Crystal record: Y2HfN (Immm)

Y2HfN was modelled from Sc2ZrN (Immm) by replacing Zr by Hf, then replacing Sc by Y.

We optimised the atoms and lattice with plane-wave r2SCAN in our DFT code, keeping the symmetry. We then ran v2-sregTM (VASP) on the result. For comparison we relaxed it with PBEsol (our DFT code) and the machine-learned potential PET-OMat-S.

Computing times, on virtual CPUs of a shared Intel Xeon server
Method | k-points | One run
r2SCAN (our DFT code) | 12×12×12 | 4.8 min on 2 CPUs
PBEsol (our DFT code) | 12×12×12 | 3.5 min on 1 CPU
v2-sregTM (VASP) | 12×12×12 | not given
r2SCAN+D3(BJ) (our DFT code) | 12×12×12 | 3.7 min on 1 CPU
PET-OMat-S | n/a | under 1 s on 1 CPU
One run is the wall time to compute the 4-atom cell from scratch, at fixed geometry with those k-points, plus any analysis of its bands, orbitals and charges, which differs between methods.

The Fermi velocity is from interpolated bands, which at times puts it 10 to 20% too low. v2-sregTM is a simplified and regularised form of Tao and Mo's meta-GGA. The density of states is a broadened average over interpolated bands, and can be 20% or more from the value at the Fermi level itself.

The crystal is orthorhombic, Immm (No. 71), with a = 3.581 Å, b = 4.357 Å, c = 11.337 Å. Its sites are N 2d (0, 1/2, 0); Y 4i (0, 0, 0.3541); Hf 2a (0, 0, 0).

Property | r2SCAN | PBEsol | PET-OMat-S | v2-sregTM
Formation energy (eV/atom) | −0.940 | −0.894 | −0.837 | n/a
Volume per atom (Å³) | 22.11 | 21.29 | 21.86 | n/a
Bulk modulus (GPa) | n/a | 86 | 76 | n/a
Density of states at E_F (states/eV per atom) | 0.67 | 0.84 | n/a | 0.75
Shear modulus (GPa) | n/a | 47 | 49 | n/a
Debye temperature from elasticity (K) | n/a | 304 | 312 | n/a
Highest phonon at Γ (cm⁻¹) | 464 | 479 | 435 | n/a
Mean Fermi velocity (10⁵ m/s) | 3.0 | 2.8 | n/a | 2.8

It has no band gap in r2SCAN, and the states at the Fermi level are mainly Y d and Hf d.

At 0 K, r2SCAN finds no imaginary vibration at the zone centre.